AuAlPBr (R3m)

The starting structure is that of MgS (Fm-3m), with S replaced by equal parts of P and Br and Mg replaced by equal parts of Au and Al in one ordered arrangement.

How was it computed?
We optimised the atoms and lattice with plane-wave PBE+D3(BJ) in GPAW, keeping the symmetry.

Computing times, on virtual CPUs of a shared server
Method | k-points | One run
PBE+D3(BJ) (GPAW) | 11×11×11 | 5.2 min on 2 CPUs
r2SCAN (VASP) | 11×11×11 | not given
One run is the wall time to compute the 4-atom cell from scratch, at fixed geometry with those k-points, plus any analysis of its bands, orbitals and charges, which differs between methods.

A machine-learned potential finds that this structure, once disturbed, distorts and gains at least 183 meV per atom. The density of states is a broadened average over interpolated bands, and can be 20% or more from the value at the Fermi level itself. The formation energy's elemental references include the Br2 molecule and orthorhombic P. The Fermi velocity is from interpolated bands, which at times puts it 10 to 20% too low.

Where are the atoms?
data_AuAlPBr
_symmetry_space_group_name_H-M 'R3m'
_symmetry_Int_Tables_number 160
_cell_length_a 3.734
_cell_length_b 3.734
_cell_length_c 19.994
_cell_angle_alpha 90
_cell_angle_beta 90
_cell_angle_gamma 120
loop_
_atom_site_label
_atom_site_fract_x
_atom_site_fract_y
_atom_site_fract_z
Al1 0 0 0.9808
P1 0 0 0.2585
Br1 0 0 0.737
Au1 0 0 0.5236

What does the calculation predict?
Property | PBE+D3(BJ)
Formation energy (eV/atom) | −0.252
Volume per atom (Å³) | 20.12
Density of states at E_F (states/eV per atom) | 0.27
Mean Fermi velocity (10⁵ m/s) | 4.4

It has no band gap in PBE+D3(BJ), and the states at the Fermi level are mainly P p and Au d.